Crystal record: Al2TeSBr2 (P-1)

Al2TeSBr2 was built from AlSCl (C2/m) by replacing 50% of the S by Se in an ordered pattern, then replacing Cl by Br, then replacing Se by Te.

Method
VASP relaxed the cell in HSE06+D3, with PBE PAW potentials (Al, S, Br, Te_GW), a 370 eV cutoff, Gaussian smearing of 0.02 eV, 25% exact exchange screened at 0.2 1/Å, and energies, forces and stresses corrected to twice the k-points along each axis by r2SCAN's change. A copy was also relaxed with r2SCAN+D3(BJ) (our DFT code).

Computing times, on virtual CPUs of a shared AMD EPYC server
Method | k-points | One run
HSE06+D3 (VASP) | 2×2×2 | not given
r2SCAN+D3(BJ) (our DFT code) | 4×4×4 | 98 s on 1 CPU
r2SCAN+D4 (VASP) | 4×4×4 | not given
SCAN+rVV10 (VASP) | 4×4×4 | not given
One run is the wall time to compute the 12-atom cell from scratch, at fixed geometry with those k-points, plus any analysis of its bands, orbitals and charges, which differs between methods. Semilocal runs correct the energies, forces and stresses of HSE06+D3 (VASP) for a coarse k-mesh, and a single run's time leaves them out.

Spin-orbit coupling is left out of the properties listed below, though the crystal holds Te. The formation energy's elemental references include the Br2 molecule and the S8 molecule. HSE06+D3 (VASP): In tests on layered crystals, this functional mostly had a layer's own lattice within 1%, but put the layers 2 to 3% too far apart. The HSE06+D3 k-mesh is coarse, which can put its gap about 0.05 eV off.

Properties
Band gap (eV): HSE06+D3 gives 3.77, r2SCAN+D3(BJ) gives 3.25
Formation energy (eV/atom): r2SCAN+D3(BJ) gives −1.163
Volume per atom (Å³): HSE06+D3 gives 31.37, r2SCAN+D3(BJ) gives 29.78

In HSE06+D3 the gap is nearly direct in this ordered cell.

Stability
At 0 K, HSE06+D3 finds no imaginary vibration at the zone centre.

Structure
The crystal is triclinic (P-1). Its primitive cell in extended XYZ format, in Å:
12
Lattice="-4.5918 1.8216 -6.3879 -7.5314 -2.0168 0.1296 0.0993 7.7176 0.0763" pbc="T T T"
Al -9.523 7.638 -5.86
Al -9.491 3.675 -5.975
Al -2.451 3.743 -0.284
Al -2.583 -0.011 -0.245
Te -7.061 7.504 -4.866
Te -4.913 3.877 -1.278
S -7.265 3.7 -5.335
S -4.809 -0.036 -0.885
Br -3.795 1.937 -4.589
Br -3.455 5.743 -4.428
Br -8.278 1.726 -1.631
Br -8.519 5.639 -1.716